Trigonal Sc3PBi2 from first principles

Sc3PBi2 was derived from Y3PBi2 (P-3m1) by replacing Y by Sc.

We optimised the atoms and lattice with plane-wave r2SCAN in VASP, keeping the symmetry. For comparison we relaxed it with PBEsol (VASP) and the machine-learned potential SevenNet-0.

Computing times, on virtual CPUs of a shared Intel Xeon server
Method | k-points | One run
r2SCAN (VASP) | 11×11×4 | 3.9 min on 2 CPUs
PBEsol (VASP) | 11×11×4 | 80 s on 2 CPUs
MS0 (VASP) | 11×11×4 | 13 min on 1 CPU
HSE06 (VASP) | 10×10×4 | 20 min on 16 CPUs
SevenNet-0 | n/a | under 1 s on 1 CPU
One run is the wall time to compute the 6-atom cell from scratch, at fixed geometry with those k-points, plus any analysis of its bands, orbitals and charges, which differs between methods. HSE06 (VASP) takes its exact exchange from every second k-point along each axis.

The formation energy's elemental references include orthorhombic P. The density of states is a broadened average over interpolated bands, and can be 20% or more from the value at the Fermi level itself.

data_Sc3PBi2
_symmetry_space_group_name_H-M 'P-3m1'
_symmetry_Int_Tables_number 164
_cell_length_a 4.031
_cell_length_b 4.031
_cell_length_c 10.264
_cell_angle_alpha 90
_cell_angle_beta 90
_cell_angle_gamma 120
loop_
_atom_site_label
_atom_site_fract_x
_atom_site_fract_y
_atom_site_fract_z
P1 0 0 0.5
Sc1 0 0 0
Sc2 0.3333 0.6667 0.3629
Bi1 0.6667 0.3333 0.1786

Property | Method and value
Formation energy (eV/atom) | r2SCAN gives −1.090, PBEsol gives −0.970, SevenNet-0 gives −1.021
Volume per atom (Å³) | r2SCAN gives 24.07, PBEsol gives 23.17, SevenNet-0 gives 24.25
Bulk modulus (GPa) | SevenNet-0 gives 71
Density of states at E_F (states/eV per atom) | r2SCAN gives 0.25, PBEsol gives 0.32

It has no band gap in r2SCAN, and the states at the Fermi level are mainly Sc d and Bi p. It has none in HSE06 either.

At 0 K, SevenNet-0 finds no imaginary vibration in a supercell of 24 atoms.